Computed properties of CaHgBi (F-43m)

This crystal was derived from CaAuBi (F-43m) by replacing Au by Hg.

Structure relaxed by PBEsol in the program GPAW. Relaxed separately: the machine-learned potential PET-MAD-S 1.6, r2SCAN (VASP) and PBE+D3 (VASP).

Computing times, on virtual CPUs of a shared server
Method | k-points | One run
PBEsol (GPAW) | 9×9×9 | 48 s on 2 CPUs
PBE+D3 (VASP) | 9×9×9 | not given
r2SCAN (VASP) | 9×9×9 | not given
PET-MAD-S 1.6 | n/a | under 1 s on 1 CPU
One run is the wall time to compute the 3-atom cell from scratch, at fixed geometry with those k-points, plus any analysis of its bands, orbitals and charges, which differs between methods.

The density of states is a broadened average over interpolated bands, and can be 20% or more from the value at the Fermi level itself. PBEsol: This metal's shear constants change too much with the k-mesh or smearing to give. The Fermi velocity is from interpolated bands, which at times puts it 10 to 20% too low.

Cubic, F-43m (No. 216), with a = 7.149 Å
Ca 4a (0, 0, 0)
Hg 4d (1/4, 1/4, 3/4)
Bi 4b (0, 0, 1/2)

Formation energy (eV/atom): PBEsol gives −0.461, PET-MAD-S 1.6 gives −0.526, PBE+D3 gives −0.405
Volume per atom (Å³): PBEsol gives 30.45, PET-MAD-S 1.6 gives 30.70, r2SCAN gives 31.48, PBE+D3 gives 31.02
Bulk modulus (GPa): PET-MAD-S 1.6 gives 49
Density of states at E_F (states/eV per atom): PBEsol gives 0.67, r2SCAN gives 0.65, PBE+D3 gives 0.68
Highest phonon at Γ (cm⁻¹): PBEsol gives 144, PET-MAD-S 1.6 gives 133, r2SCAN gives 138, PBE+D3 gives 138
Mean Fermi velocity (10⁵ m/s): PBEsol gives 4.9, r2SCAN gives 4.8, PBE+D3 gives 4.8

It has no band gap in PBEsol.

At 0 K, PBEsol in the program Quantum ESPRESSO finds no imaginary vibration at the zone centre.